Relaxed structures: MoWN2

Films of MoWN2 with (11-20) faces were cut to different thicknesses. Each has the bulk's composition, and bare surfaces. The in-plane lattice was held at the bulk's, and all atoms relaxed.

MoWN2 (P-6m2), relaxed in r2SCAN (VASP):
{"group": "P-6m2", "cell": {"a": 2.864, "c": 5.748}, "sites": [["Mo", "1a", 0, 0, 0], ["N", "2i", "2/3", "1/3", 0.2591], ["W", "1b", 0, 0, 0.5]]}

The (11-20) surface of MoWN2 (P-6m2), 4.3 Å film, relaxed in r2SCAN (VASP):
12
Lattice="5.7464 0 0 0 4.9616 0 0 0 15.8425" pbc="T T F"
W 1.451 2.602 6.623
N 0.044 4.085 6.568
N 2.857 4.085 6.568
Mo 4.324 2.585 6.683
N 0.087 1.573 7.921
N 2.814 1.573 7.921
W 1.451 4.923 7.921
Mo 4.324 4.909 7.921
W 1.451 2.602 9.219
Mo 4.324 2.585 9.16
N 0.044 4.085 9.275
N 2.857 4.085 9.275

The (11-20) surface of MoWN2 (P-6m2), 5.7 Å film, relaxed in r2SCAN (VASP):
16
Lattice="5.7464 0 0 0 4.9616 0 0 0 17.2638" pbc="T T F"
W 1.451 2.593 6.649
N 0.042 4.08 6.563
N 2.859 4.08 6.563
Mo 4.324 2.584 6.687
N 0.053 1.617 7.895
N 2.848 1.617 7.895
Mo 4.324 4.94 7.856
W 1.451 4.951 7.859
W 1.451 2.47 9.405
Mo 4.324 2.459 9.408
N 0.053 4.097 9.369
N 2.848 4.097 9.369
W 1.451 0.113 10.614
Mo 4.324 0.103 10.577
N 0.042 1.599 10.701
N 2.859 1.599 10.701

The (11-20) surface of MoWN2 (P-6m2), 7.1 Å film, relaxed in r2SCAN (VASP):
20
Lattice="5.7464 0 0 0 4.9616 0 0 0 18.6851" pbc="T T F"
N 0.057 4.11 6.541
N 2.845 4.11 6.541
W 1.451 2.592 6.607
Mo 4.324 2.614 6.668
Mo 4.324 4.927 7.841
N 0.071 1.618 7.891
N 2.83 1.618 7.891
W 1.451 4.937 7.853
W 1.451 2.445 9.343
Mo 4.324 2.397 9.343
N 0.081 4.128 9.343
N 2.82 4.128 9.343
N 0.071 1.618 10.794
N 2.83 1.618 10.794
W 1.451 4.937 10.832
Mo 4.324 4.927 10.844
Mo 4.324 2.614 12.017
W 1.451 2.592 12.078
N 0.057 4.11 12.145
N 2.845 4.11 12.145

The (11-20) surface of MoWN2 (P-6m2), 8.5 Å film, relaxed in r2SCAN (VASP):
24
Lattice="5.7464 0 0 0 4.9616 0 0 0 20.1063" pbc="T T F"
N 0.066 4.122 6.53
N 2.835 4.122 6.53
W 1.451 2.6 6.618
Mo 4.324 2.617 6.7
W 1.451 4.939 7.849
Mo 4.324 4.926 7.793
N 0.079 1.606 7.887
N 2.822 1.606 7.887
Mo 4.324 2.44 9.319
W 1.451 2.464 9.342
N 0.066 4.126 9.349
N 2.835 4.126 9.349
N 0.066 1.645 10.758
N 2.835 1.645 10.758
W 1.451 4.945 10.764
Mo 4.324 4.921 10.788
N 0.079 4.087 12.22
N 2.822 4.087 12.22
Mo 4.324 2.445 12.314
W 1.451 2.458 12.258
Mo 4.324 0.136 13.407
W 1.451 0.12 13.488
N 0.066 1.641 13.576
N 2.835 1.641 13.576
